Trigonal ScAl6BAs8 from first principles

This crystal was modelled from InAl6BN8 (P3m1; itself made from AlN by substitution) by replacing In by Sc, then replacing N by As.

We optimised the atoms and lattice with plane-wave r2SCAN in our DFT code, keeping the symmetry. We then ran the hybrid HSE06 (our DFT code) on the result. For comparison we relaxed it with PBEsol (our DFT code).

Computing times, on virtual CPUs of a shared AMD EPYC server
Method | k-points | One run
r2SCAN (our DFT code) | 8×8×1 | 71 s on 1 CPU
r2SCAN (VASP) | 8×8×1 | not given
PBEsol (our DFT code) | 8×8×1 | 41 s on 1 CPU
MGGAC (VASP) | 8×8×1 | not given
TPSS (VASP) | 8×8×1 | not given
HSE06 (our DFT code) | 5×5×1 | 65 s on 2 CPUs
HISS+SOC (our DFT code) | 5×5×1 | 2.7 min on 8 CPUs
One run is the wall time to compute the 16-atom cell from scratch, at fixed geometry with those k-points, plus any analysis of its bands, orbitals and charges, which differs between methods.

A machine-learned potential finds that this structure, once disturbed, distorts and gains at least 17 meV per atom.

The crystal is trigonal, P3m1 (No. 156), with a = 3.953 Å, c = 26.529 Å. Its sites are B 1b (1/3, 2/3, 0.8795); As 1b (1/3, 2/3, 0.2088), 1a (0, 0, 0.0838), 1b (1/3, 2/3, 0.4776), 1a (0, 0, 0.3328), 1b (1/3, 2/3, 0.7285), 1a (0, 0, 0.6037), 1b (1/3, 2/3, 0.9587), 1a (0, 0, 0.8542); Al 1b (1/3, 2/3, 0.1160), 1a (0, 0, 0.2409), 1a (0, 0, 0.5109), 1b (1/3, 2/3, 0.6358), 1a (0, 0, 0.7605), 1a (0, 0, 0.9911); Sc 1b (1/3, 2/3, 0.3770).

Property | Method and value
Band gap (eV) | r2SCAN gives 0.41, HSE06 gives 0.81, PBEsol gives 0.13
Formation energy (eV/atom) | r2SCAN gives −0.502, PBEsol gives −0.317
Volume per atom (Å³) | r2SCAN gives 22.43, PBEsol gives 22.26
Harmonic-mean electron mass (m_e) | r2SCAN gives 0.122
Harmonic-mean hole mass (m_e) | r2SCAN gives 0.26
Highest TO phonon at Γ (cm⁻¹) | PBEsol gives 606

In r2SCAN the gap is direct; the valence edge is mainly As p.

At 0 K, PBEsol finds a vibration that is very soft or unstable.